Computed properties of Mg3Sc2Ru (P4/mmm)

The starting structure is a calculated one, made by putting other elements into a structure from the Materials Project or the Crystallography Open Database and relaxing it with the learned potential PET-OMat.

We optimised the atoms and lattice with plane-wave r2SCAN in our DFT code, keeping the symmetry. For comparison we relaxed it with the hybrid HSE06 (our DFT code), PBEsol (our DFT code) and the machine-learned potential MACE-MPA-0.

Computing times, on virtual CPUs of a shared Intel Xeon server
Method | k-points | One run
r2SCAN (our DFT code) | 12×12×3 | 1.8 min on 1 CPU
r2SCAN (VASP) | 12×12×3 | not given
PBEsol (our DFT code) | 12×12×3 | 82 s on 1 CPU
r2SCAN-L (VASP) | 12×12×3 | not given
LAK (VASP) | 12×12×3 | not given
HSE06 (our DFT code) | 10×10×3 | 2.2 min on 4 CPUs
MACE-MPA-0 | n/a | under 1 s on 1 CPU
PBEsol+DMFT (w2dynamics) | 10×10×4 | not given
One run is the wall time to compute the 6-atom cell from scratch, at fixed geometry with those k-points, plus any analysis of its bands, orbitals and charges, which differs between methods. DMFT's k-points and times are for primitive cells, which can have fewer atoms, and one run covers its bands and all the iterations of its loop.

HSE06 tends to make a metal's bands too wide and its moments too large, so a GGA is often nearer to measurement. The density of states is a broadened average over interpolated bands, and can be 20% or more from the value at the Fermi level itself.

The crystal is tetragonal (P4/mmm). Its primitive cell in POSCAR format:
Mg3Sc2Ru
1.0
3.2388 0 0
0 3.2388 0
0 0 11.9762
Mg Sc Ru
3 2 1
Direct
0 0 0
0.5 0.5 0.1753
0.5 0.5 0.8247
0 0 0.3728
0 0 0.6272
0.5 0.5 0.5

Property | r2SCAN | HSE06 | PBEsol | MACE-MPA-0
Formation energy (eV/atom) | −0.304 | −0.358 | −0.265 | −0.273
Volume per atom (Å³) | 20.94 | 21.21 | 20.58 | 21.33
Bulk modulus (GPa) | n/a | 59 | 58 | 51
Density of states at E_F (states/eV per atom) | 0.41 | 0.35 | 0.45 | n/a
Shear modulus (GPa) | n/a | n/a | 33 | 30
Debye temperature from elasticity (K) | n/a | n/a | 370 | 352
Highest phonon at Γ (cm⁻¹) | 295 | 305 | 292 | 244

It has no band gap in r2SCAN. It has none in HSE06 either. Dynamical mean-field theory (PBEsol+DMFT in w2dynamics; U = 4.7 eV and J = 0.62 eV on Ru d) describes the paramagnet at 600 K. Such results depend on U and J. The paramagnet is a Fermi liquid. It has a mass enhancement of 1.0 and no large unscreened d moment.

At 0 K, r2SCAN finds no imaginary vibration at the zone centre.